Relaxed structures: TiNiCo4

In TiNiCo4, every Ti atom was replaced by Cu, Nb or Ta. Each began in the structure of TiNiCo4, and the atoms and the lattice relaxed within its symmetry.

TiNiCo4 (F-43m), spin-polarized, relaxed in optB88-vdW (VASP):
{"group": "F-43m", "cell": {"a": 6.558}, "sites": [["Co", "16e", 0.1244, 0.1244, 0.6244], ["Ni", "4c", 0.25, 0.25, 0.25], ["Ti", "4a", 0, 0, 0]]}

TiNiCo4 (F-43m), spin-polarized, relaxed in r2SCAN+rVV10 (our DFT code) (doubtful):
{"group": "F-43m", "cell": {"a": 6.545}, "sites": [["Co", "16e", 0.1248, 0.1248, 0.6248], ["Ni", "4c", 0.25, 0.25, 0.25], ["Ti", "4a", 0, 0, 0]]}

CuNiCo4 (F-43m), spin-polarized, relaxed in PBEsol (our DFT code):
{"group": "F-43m", "cell": {"a": 6.461}, "sites": [["Co", "16e", 0.125, 0.125, 0.625], ["Cu", "4a", 0, 0, 0], ["Ni", "4c", 0.25, 0.25, 0.25]]}

CuNiCo4 (F-43m), spin-polarized, relaxed in r2SCAN+rVV10 (our DFT code):
{"group": "F-43m", "cell": {"a": 6.496}, "sites": [["Co", "16e", 0.1253, 0.1253, 0.6253], ["Cu", "4a", 0, 0, 0], ["Ni", "4c", 0.25, 0.25, 0.25]]}

CuNiCo4 (F-43m), held on the lattice of TiNiCo4, spin-polarized, relaxed in r2SCAN (our DFT code):
{"group": "F-43m", "cell": {"a": 6.566}, "sites": [["Co", "16e", 0.1253, 0.1253, 0.6253], ["Cu", "4a", 0, 0, 0], ["Ni", "4c", 0.25, 0.25, 0.25]]}

CuNiCo4 (F-43m), held on the lattice of TiNiCo4, spin-polarized, relaxed in PBEsol (our DFT code):
{"group": "F-43m", "cell": {"a": 6.49}, "sites": [["Co", "16e", 0.125, 0.125, 0.625], ["Cu", "4a", 0, 0, 0], ["Ni", "4c", 0.25, 0.25, 0.25]]}

CuNiCo4 (F-43m), held on the lattice of TiNiCo4, spin-polarized, relaxed in r2SCAN+rVV10 (our DFT code):
{"group": "F-43m", "cell": {"a": 6.545}, "sites": [["Co", "16e", 0.1253, 0.1253, 0.6253], ["Cu", "4a", 0, 0, 0], ["Ni", "4c", 0.25, 0.25, 0.25]]}
